Relaxed structures: CoAgCu2

Films of CoAgCu2 with (110) faces were cut to different thicknesses. Each has the bulk's composition, and bare surfaces. The in-plane lattice was held at the bulk's, and all atoms relaxed.

The (110) surface of CoAgCu2 (P4/mmm), 3.8 Å film, spin-polarized, relaxed in PBE (GPAW):
8
Lattice="7.4807 0 0 0 3.7678 0 0 0 14.8883" pbc="T T F"
Ag 3.74 0 6.334
Cu 1.826 1.884 6.564
Cu 5.655 1.884 6.564
Co 0 0 6.774
Co 0 1.884 8.114
Cu 1.826 0 8.324
Cu 5.655 0 8.324
Ag 3.74 1.884 8.554

The (110) surface of CoAgCu2 (P4/mmm), 5.7 Å film, spin-polarized, relaxed in PBE (GPAW):
12
Lattice="7.4807 0 0 0 3.7678 0 0 0 16.7765" pbc="T T F"
Ag 3.74 0 6.263
Cu 1.699 1.884 6.584
Cu 5.782 1.884 6.584
Co 0 0 6.849
Cu 1.903 0 8.388
Cu 5.578 0 8.388
Co 0 1.884 8.388
Ag 3.74 1.884 8.388
Co 0 0 9.928
Cu 1.699 1.884 10.193
Cu 5.782 1.884 10.193
Ag 3.74 0 10.514

The (110) surface of CoAgCu2 (P4/mmm), 7.6 Å film, spin-polarized, relaxed in PBE (GPAW):
16
Lattice="7.4807 0 0 0 3.7678 0 0 0 18.6648" pbc="T T F"
Ag 3.74 0 6.216
Cu 1.672 1.884 6.597
Cu 5.809 1.884 6.597
Co 0 0 6.889
Ag 3.74 1.884 8.275
Cu 1.827 0 8.444
Cu 5.654 0 8.444
Co 0 1.884 8.41
Cu 1.827 1.884 10.221
Cu 5.654 1.884 10.221
Co 0 0 10.255
Ag 3.74 0 10.389
Co 0 1.884 11.775
Cu 1.672 0 12.067
Cu 5.809 0 12.067
Ag 3.74 1.884 12.449
